Relaxed structures: LaPd2Al2

In LaPd2Al2, one Pd atom in 16 (4-fold site) was replaced by Zn or Ag. All runs used one cell of 40 atoms, in which the atoms and the lattice relaxed.

Zn substituting for Pd (4-fold site) in LaPd2Al2 (P4/nmm), 1 in 16, relaxed in r2SCAN:
{"group": "I-4m2", "cell": {"a": 8.836, "c": 20.233}, "sites": [["Al", "2c", 0, 0.5, 0.25], ["Al", "2d", 0, 0.5, 0.75], ["Al", "4e", 0, 0, 0.2504], ["Al", "8h", 0.2495, 0.2505, 0.25], ["Al", "8i", 0, 0.2504, 0.9386], ["Al", "8i", 0, 0.2506, 0.4392], ["La", "8i", 0, 0.2461, 0.1229], ["La", "8i", 0, 0.2502, 0.6236], ["Pd", "2b", 0, 0, 0.5], ["Pd", "4f", 0, 0.5, 0.0002], ["Pd", "8g", 0.2482, 0.2482, 0.5], ["Pd", "8i", 0, 0.2508, 0.3148], ["Pd", "8i", 0, 0.251, 0.8139], ["Zn", "2a", 0, 0, 0]]}

Zn substituting for Pd (4-fold site) in LaPd2Al2 (P4/nmm), 1 in 16, relaxed in PBEsol:
{"group": "I-4m2", "cell": {"a": 8.759, "c": 20.096}, "sites": [["Al", "2c", 0, 0.5, 0.25], ["Al", "2d", 0, 0.5, 0.75], ["Al", "4e", 0, 0, 0.2501], ["Al", "8h", 0.2497, 0.2503, 0.25], ["Al", "8i", 0, 0.2502, 0.4383], ["Al", "8i", 0, 0.2505, 0.9379], ["La", "8i", 0, 0.247, 0.1226], ["La", "8i", 0, 0.2503, 0.6233], ["Pd", "2b", 0, 0, 0.5], ["Pd", "4f", 0, 0.5, 0.0003], ["Pd", "8g", 0.2482, 0.2482, 0.5], ["Pd", "8i", 0, 0.2506, 0.3145], ["Pd", "8i", 0, 0.2507, 0.814], ["Zn", "2a", 0, 0, 0]]}

Ag substituting for Pd (4-fold site) in LaPd2Al2 (P4/nmm), 1 in 16, relaxed in r2SCAN:
{"group": "I-4m2", "cell": {"a": 8.863, "c": 20.204}, "sites": [["Ag", "2a", 0, 0, 0], ["Al", "2c", 0, 0.5, 0.25], ["Al", "2d", 0, 0.5, 0.75], ["Al", "4e", 0, 0, 0.2498], ["Al", "8h", 0.25, 0.25, 0.75], ["Al", "8i", 0, 0.2502, 0.4406], ["Al", "8i", 0, 0.2565, 0.9375], ["La", "8i", 0, 0.2469, 0.6239], ["La", "8i", 0, 0.2523, 0.124], ["Pd", "2b", 0, 0, 0.5], ["Pd", "4f", 0, 0.5, 0.0004], ["Pd", "8g", 0.2493, 0.2493, 0], ["Pd", "8i", 0, 0.2498, 0.8138], ["Pd", "8i", 0, 0.2503, 0.3149]]}

Ag substituting for Pd (4-fold site) in LaPd2Al2 (P4/nmm), 1 in 16, relaxed in PBEsol:
{"group": "I-4m2", "cell": {"a": 8.776, "c": 20.097}, "sites": [["Ag", "2a", 0, 0, 0], ["Al", "2c", 0, 0.5, 0.25], ["Al", "2d", 0, 0.5, 0.75], ["Al", "4e", 0, 0, 0.2498], ["Al", "8h", 0.25, 0.25, 0.75], ["Al", "8i", 0, 0.2498, 0.4394], ["Al", "8i", 0, 0.2559, 0.9369], ["La", "8i", 0, 0.2474, 0.6237], ["La", "8i", 0, 0.2522, 0.1238], ["Pd", "2b", 0, 0, 0.5], ["Pd", "4f", 0, 0.5, 0.0006], ["Pd", "8g", 0.2497, 0.2497, 0], ["Pd", "8i", 0, 0.2498, 0.8137], ["Pd", "8i", 0, 0.2502, 0.3147]]}
